ZrMoO5 (Pmn21)

This crystal was built from HfMoO5 (Pmn21; itself made from Ta2O5 by substitution) by replacing Hf by Zr.

Method
We optimised the atoms and lattice with plane-wave PBEsol in VASP, keeping the symmetry. We then ran the hybrid PBE0@PBE (GPAW) and r2SCAN (GPAW) on the result. For comparison we relaxed it with the machine-learned potential PET-OMAD-S+D3(BJ).

Computing times, on virtual CPUs of a shared server
Method | k-points | One run
PBEsol (VASP) | 6×6×2 | not given
r2SCAN (GPAW) | 6×6×2 | 13 min on 8 CPUs
PBE0@PBE (GPAW) | 4×4×1 | 5 min on 4 CPUs
PET-OMAD-S+D3(BJ) | n/a | under 1 s on 1 CPU
One run is the wall time to compute the 14-atom cell from scratch, at fixed geometry with those k-points, plus any analysis of its bands, orbitals and charges, which differs between methods.

Properties
Property | Method and value
Band gap (eV) | PBEsol gives 0.96, PBE0@PBE gives 3.34, r2SCAN gives 1.16
Formation energy (eV/atom) | PBEsol gives −2.557
Volume per atom (Å³) | PBEsol gives 14.30, PET-OMAD-S+D3(BJ) gives 14.12
Harmonic-mean electron mass (m_e) | PBEsol gives 1.030
Highest TO phonon at Γ (cm⁻¹) | PBEsol gives 950, PET-OMAD-S+D3(BJ) gives 946

In PBEsol the gap is indirect; the valence edge is mainly O p; the conduction edge is mainly Mo d and O p.

Stability
At 0 K, PBEsol finds it unstable, with imaginary vibration at the zone centre (down to 116i cm⁻¹).

Structure
The crystal is orthorhombic (Pmn21). Its primitive cell in fractional coordinates:
a, b, c = 3.829, 3.93, 13.304 Å; α, β, γ = 90°, 90°, 90°
O 0.5 0.9719 0.829
O 0 0.9971 0.7052
O 0 0.0281 0.329
O 0.5 0.0029 0.2052
O 0 0.4937 0.1255
O 0.5 0.5279 0.3505
O 0.5 0.5063 0.6255
O 0.5 0.0203 0.4851
O 0 0.9797 0.9851
O 0 0.4721 0.8505
Mo 0 0.9116 0.855
Mo 0.5 0.0884 0.355
Zr 0.5 0.0063 0.6497
Zr 0 0.9937 0.1497

Zr has 6 O at 1.99 to 2.39 Å; Mo has 6 O at 1.73 to 2.20 Å.